AuSbF2Br2 (P4mm)

AuSbF2Br2 was modelled from CuSbF2Cl2 (P4mm; itself made from PbFCl by substitution) by replacing Cl by Br, then replacing Cu by Au.

How was it computed?
Structure relaxed by PBE+D3(BJ) in the program VASP.

Computing times, on virtual CPUs of a shared server
Method | k-points | One run
PBE+D3(BJ) (VASP) | 9×9×4 | 3.7 min on 1 CPU
One run is the wall time to compute the 6-atom cell from scratch, at fixed geometry with those k-points, plus any analysis of its bands, orbitals and charges, which differs between methods.

A machine-learned potential finds that this structure, once disturbed, distorts and gains at least 69 meV per atom. The density of states is a broadened average over interpolated bands, and can be 20% or more from the value at the Fermi level itself. The formation energy's elemental references include the Br2 molecule.

Where are the atoms?
The crystal is tetragonal (P4mm). Its primitive cell in extended XYZ format, in Å:
6
Lattice="3.8091 0 0 0 3.8091 0 0 0 8.8641" pbc="T T T"
F 1.905 0 8.504
F 0 1.905 8.504
Br 1.905 1.905 5.805
Br 0 0 2.582
Au 1.905 1.905 2.611
Sb 0 0 7.45

What does the calculation predict?
Formation energy (eV/atom): PBE+D3(BJ) gives −1.125
Volume per atom (Å³): PBE+D3(BJ) gives 21.44
Density of states at E_F (states/eV per atom): PBE+D3(BJ) gives 0.14

It has no band gap in PBE+D3(BJ).